Relaxed structures: Mg4ZnO5

In Mg4ZnO5, one Mg atom in 16 (site 2 of 2) was replaced by Li, Ag or Sb. All runs used one cell of 40 atoms, in which the atoms and the lattice relaxed.

Mg4ZnO5 (R-3m), relaxed in PBEsol (VASP):
{"group": "R-3m", "cell": {"a": 2.988, "c": 36.518}, "sites": [["Mg", "6c", 0, 0, 0.0997], ["Mg", "6c", 0, 0, 0.3001], ["O", "3a", 0, 0, 0], ["O", "6c", 0, 0, 0.2011], ["O", "6c", 0, 0, 0.3998], ["Zn", "3b", 0, 0, 0.5]]}

Li substituting for Mg (site 2 of 2) in Mg4ZnO5 (R-3m), 1 in 16, relaxed in PBEsol (VASP):
{"group": "R3m", "cell": {"a": 5.963, "c": 36.584}, "sites": [["Li", "3a", 0, 0, 0.6996], ["Mg", "3a", 0, 0, 0.0996], ["Mg", "3a", 0, 0, 0.3001], ["Mg", "3a", 0, 0, 0.9011], ["Mg", "9b", 0.0002, 0.5001, 0.6997], ["Mg", "9b", 0.0035, 0.5017, 0.3012], ["Mg", "9b", 0.1667, 0.3334, 0.2341], ["Mg", "9b", 0.1684, 0.3368, 0.4315], ["O", "3a", 0, 0, 0.2008], ["O", "3a", 0, 0, 0.4], ["O", "3a", 0, 0, 0.6], ["O", "3a", 0, 0, 0.7992], ["O", "3a", 0, 0, 0.9999], ["O", "9b", 0.0006, 0.5003, 0.5998], ["O", "9b", 0.0066, 0.5033, 0.9993], ["O", "9b", 0.1668, 0.3336, 0.5342], ["O", "9b", 0.1672, 0.3344, 0.1329], ["O", "9b", 0.1702, 0.3404, 0.7341], ["Zn", "3a", 0, 0, 0.4998], ["Zn", "9b", 0.0004, 0.5002, 0.4999]]}

Ag substituting for Mg (site 2 of 2) in Mg4ZnO5 (R-3m), 1 in 16, spin-polarized, relaxed in PBEsol (VASP):
{"group": "R3m", "cell": {"a": 6.013, "c": 36.749}, "sites": [["Ag", "3a", 0, 0, 0.3001], ["Mg", "3a", 0, 0, 0.1], ["Mg", "3a", 0, 0, 0.7021], ["Mg", "3a", 0, 0, 0.8979], ["Mg", "9b", 0.0006, 0.5003, 0.1001], ["Mg", "9b", 0.0006, 0.5003, 0.7003], ["Mg", "9b", 0.1667, 0.3334, 0.6334], ["Mg", "9b", 0.167, 0.3339, 0.2332], ["O", "3a", 0, 0, 0.2011], ["O", "3a", 0, 0, 0.3999], ["O", "3a", 0, 0, 0.6002], ["O", "3a", 0, 0, 0.7989], ["O", "3a", 0, 0, 0], ["O", "9b", 0.0002, 0.5001, 0.7989], ["O", "9b", 0.002, 0.501, 0.2002], ["O", "9b", 0.0172, 0.5086, 0.598], ["O", "9b", 0.1675, 0.3349, 0.7339], ["O", "9b", 0.1752, 0.3503, 0.3354], ["Zn", "3a", 0, 0, 0.4998], ["Zn", "9b", 0.1672, 0.3344, 0.833]]}

Sb substituting for Mg (site 2 of 2) in Mg4ZnO5 (R-3m), 1 in 16, relaxed in PBEsol (VASP):
{"group": "R3m", "cell": {"a": 6.091, "c": 37.076}, "sites": [["Mg", "3a", 0, 0, 0.1009], ["Mg", "3a", 0, 0, 0.7026], ["Mg", "3a", 0, 0, 0.8973], ["Mg", "9b", 0.0006, 0.5003, 0.3002], ["Mg", "9b", 0.0049, 0.5025, 0.7021], ["Mg", "9b", 0.1667, 0.3334, 0.434], ["Mg", "9b", 0.1697, 0.3393, 0.2309], ["O", "3a", 0, 0, 0.0002], ["O", "3a", 0, 0, 0.2025], ["O", "3a", 0, 0, 0.3991], ["O", "3a", 0, 0, 0.6008], ["O", "3a", 0, 0, 0.7982], ["O", "9b", 0.0013, 0.5006, 0.2009], ["O", "9b", 0.0194, 0.5097, 0.5991], ["O", "9b", 0.1669, 0.3339, 0.1315], ["O", "9b", 0.1674, 0.3349, 0.7335], ["O", "9b", 0.1762, 0.3524, 0.3353], ["Sb", "3a", 0, 0, 0.2996], ["Zn", "3a", 0, 0, 0.4988], ["Zn", "9b", 0.167, 0.3341, 0.8325]]}
